Relaxed structures: Cs3BiO4

In Cs3BiO4, every Bi atom was replaced by As or Sb. Each began in the structure of Cs3BiO4, and the atoms and the lattice relaxed within its symmetry.

Cs3BiO4 (Imm2), unstable to distortion according to a learned potential, relaxed in PBEsol (VASP):
{"group": "Imm2", "cell": {"a": 6.721, "b": 9.231, "c": 7.047}, "sites": [["Bi", "2b", 0, 0.5, 0.9674], ["Cs", "2a", 0, 0, 0.0115], ["Cs", "4d", 0, 0.2347, 0.5009], ["O", "4c", 0.2442, 0.5, 0.8034], ["O", "4d", 0, 0.317, 0.1224]]}

Cs3BiO4 (Imm2), unstable to distortion according to a learned potential, relaxed in r2SCAN (VASP):
{"group": "Imm2", "cell": {"a": 6.766, "b": 9.305, "c": 7.077}, "sites": [["Bi", "2b", 0, 0.5, 0.9667], ["Cs", "2a", 0, 0, 0.0075], ["Cs", "4d", 0, 0.2362, 0.505], ["O", "4c", 0.2413, 0.5, 0.8025], ["O", "4d", 0, 0.319, 0.1214]]}

Cs3BiO4 (Imm2), unstable to distortion according to a learned potential, relaxed in BEEF-vdW (VASP):
{"group": "Imm2", "cell": {"a": 6.945, "b": 9.612, "c": 7.204}, "sites": [["Bi", "2b", 0, 0.5, 0.9671], ["Cs", "2a", 0, 0, 0.011], ["Cs", "4d", 0, 0.235, 0.5014], ["O", "4c", 0.239, 0.5, 0.8042], ["O", "4d", 0, 0.3225, 0.1214]]}

Cs3AsO4 (Imm2), unstable to distortion according to a learned potential, relaxed in PBEsol (VASP):
{"group": "Imm2", "cell": {"a": 6.371, "b": 8.81, "c": 6.703}, "sites": [["As", "2b", 0, 0.5, 0.9631], ["Cs", "2a", 0, 0, 0.0073], ["Cs", "4d", 0, 0.2406, 0.5114], ["O", "4c", 0.2193, 0.5, 0.8125], ["O", "4d", 0, 0.3381, 0.1069]]}

Cs3AsO4 (Imm2), unstable to distortion according to a learned potential, relaxed in r2SCAN (VASP):
{"group": "Imm2", "cell": {"a": 6.42, "b": 8.887, "c": 6.75}, "sites": [["As", "2b", 0, 0.5, 0.9626], ["Cs", "2a", 0, 0, 0.0064], ["Cs", "4d", 0, 0.2411, 0.5125], ["O", "4c", 0.2159, 0.5, 0.8143], ["O", "4d", 0, 0.3409, 0.1048]]}

Cs3AsO4 (Imm2), unstable to distortion according to a learned potential, relaxed in BEEF-vdW (VASP):
{"group": "Imm2", "cell": {"a": 6.578, "b": 9.142, "c": 6.873}, "sites": [["As", "2b", 0, 0.5, 0.9628], ["Cs", "2a", 0, 0, 0.0097], ["Cs", "4d", 0, 0.2402, 0.5101], ["O", "4c", 0.2142, 0.5, 0.8151], ["O", "4d", 0, 0.343, 0.1047]]}

Cs3SbO4 (Imm2), unstable to distortion according to a learned potential, relaxed in PBEsol (VASP):
{"group": "Imm2", "cell": {"a": 6.606, "b": 9.064, "c": 6.932}, "sites": [["Cs", "2a", 0, 0, 0.0097], ["Cs", "4d", 0, 0.2373, 0.5041], ["O", "4c", 0.2345, 0.5, 0.8067], ["O", "4d", 0, 0.3249, 0.1174], ["Sb", "2b", 0, 0.5, 0.9658]]}

Cs3SbO4 (Imm2), unstable to distortion according to a learned potential, relaxed in r2SCAN (VASP):
{"group": "Imm2", "cell": {"a": 6.651, "b": 9.137, "c": 6.966}, "sites": [["Cs", "2a", 0, 0, 0.0074], ["Cs", "4d", 0, 0.2385, 0.5068], ["O", "4c", 0.2311, 0.5, 0.8073], ["O", "4d", 0, 0.3275, 0.1157], ["Sb", "2b", 0, 0.5, 0.9652]]}

Cs3SbO4 (Imm2), unstable to distortion according to a learned potential, relaxed in BEEF-vdW (VASP):
{"group": "Imm2", "cell": {"a": 6.812, "b": 9.421, "c": 7.09}, "sites": [["Cs", "2a", 0, 0, 0.0109], ["Cs", "4d", 0, 0.2372, 0.5033], ["O", "4c", 0.2289, 0.5, 0.8089], ["O", "4d", 0, 0.3307, 0.1155], ["Sb", "2b", 0, 0.5, 0.9657]]}

Cs3SbO4 (Imm2), held on the lattice of Cs3BiO4, relaxed in HSE06 (VASP):
{"group": "Imm2", "cell": {"a": 6.838, "b": 9.372, "c": 7.18}, "sites": [["Cs", "2a", 0, 0, 0.0301], ["Cs", "4d", 0, 0.2362, 0.4903], ["O", "4c", 0.2262, 0.5, 0.8152], ["O", "4d", 0, 0.3322, 0.1123], ["Sb", "2b", 0, 0.5, 0.9665]]}

Cs3SbO4 (Imm2), held on the lattice of Cs3BiO4, relaxed in PBEsol (VASP):
{"group": "Imm2", "cell": {"a": 6.722, "b": 9.229, "c": 7.049}, "sites": [["Cs", "2a", 0, 0, 0.0214], ["Cs", "4d", 0, 0.2357, 0.4961], ["O", "4c", 0.2319, 0.5, 0.8109], ["O", "4d", 0, 0.3275, 0.1152], ["Sb", "2b", 0, 0.5, 0.9664]]}

Cs3SbO4 (Imm2), held on the lattice of Cs3BiO4, relaxed in r2SCAN (VASP):
{"group": "Imm2", "cell": {"a": 6.766, "b": 9.306, "c": 7.076}, "sites": [["Cs", "2a", 0, 0, 0.0182], ["Cs", "4d", 0, 0.2373, 0.5001], ["O", "4c", 0.2284, 0.5, 0.8106], ["O", "4d", 0, 0.3302, 0.1135], ["Sb", "2b", 0, 0.5, 0.9655]]}

Cs3SbO4 (Imm2), held on the lattice of Cs3BiO4, relaxed in BEEF-vdW (VASP):
{"group": "Imm2", "cell": {"a": 6.945, "b": 9.614, "c": 7.203}, "sites": [["Cs", "2a", 0, 0, 0.0209], ["Cs", "4d", 0, 0.2366, 0.4974], ["O", "4c", 0.2257, 0.5, 0.8118], ["O", "4d", 0, 0.3338, 0.1135], ["Sb", "2b", 0, 0.5, 0.9658]]}
